Computed properties of MoRu2Co (P-6m2)

The starting structure is that of Ru (P6_3/mmc), with 1/4 of the Ru replaced by Co and 1/4 of the Ru replaced by Mo in one ordered arrangement.

How was it computed?
PBE: plane-wave DFT (VASP), gave the structure
MACE-MPA-0: machine-learned potential, relaxed for itself
r2SCAN: meta-GGA DFT (Quantum ESPRESSO), at the PBE geometry

Computing times, on virtual CPUs of a shared server
Method | k-points | One run
PBE (VASP) | 15×15×4 | not given
r2SCAN (Quantum ESPRESSO) | 15×15×4 | 8.3 min on 8 CPUs
MACE-MPA-0 | n/a | under 1 s on 1 CPU
One run is the wall time to compute the 4-atom cell from scratch, at fixed geometry with those k-points, plus any analysis of its bands, orbitals and charges, which differs between methods.

The density of states is a broadened average over interpolated bands, and can be 20% or more from the value at the Fermi level itself. Bulk MoRu2Co was computed with parallel spins. At its relaxed geometry under PBE, the lower of two antiparallel starts ends within 15 meV per magnetic atom, so the true order is left open. The k-mesh alone can make changes of about 3% in the density of states, so its trend here is hardly resolved.

Where are the atoms?
The crystal is hexagonal (P-6m2). Its primitive cell in JSON:
{"lattice_angstrom": [[2.7252, 0.0, 0.0], [-1.3626, 2.3601, 0.0], [0.0, 0.0, 8.4987]], "species": ["Co", "Mo", "Ru", "Ru"], "fractional": [[0.0, 0.0, 0.0], [0.0, 0.0, 0.5], [0.3333, 0.6667, 0.2391], [0.3333, 0.6667, 0.7609]]}

What is known of its stability?
At 0 K, MACE-MPA-0 finds no imaginary vibration in a supercell of 64 atoms. In PBE it is unstable against its elements.

What does the calculation predict?
Property | PBE | MACE-MPA-0 | r2SCAN
Formation energy (eV/atom) | 0.128 | 0.111 | n/a
Spin moment per atom (μB) | 0.37 | n/a | 0.00
Volume per atom (Å³) | 13.67 | 13.57 | n/a
Bulk modulus (GPa) | n/a | 286 | n/a
Density of states within 0.4 eV of E_F (states/eV per atom) | 1.18 | n/a | 1.34

It has no band gap in PBE, and the states at the Fermi level are mainly Ru d and Co d.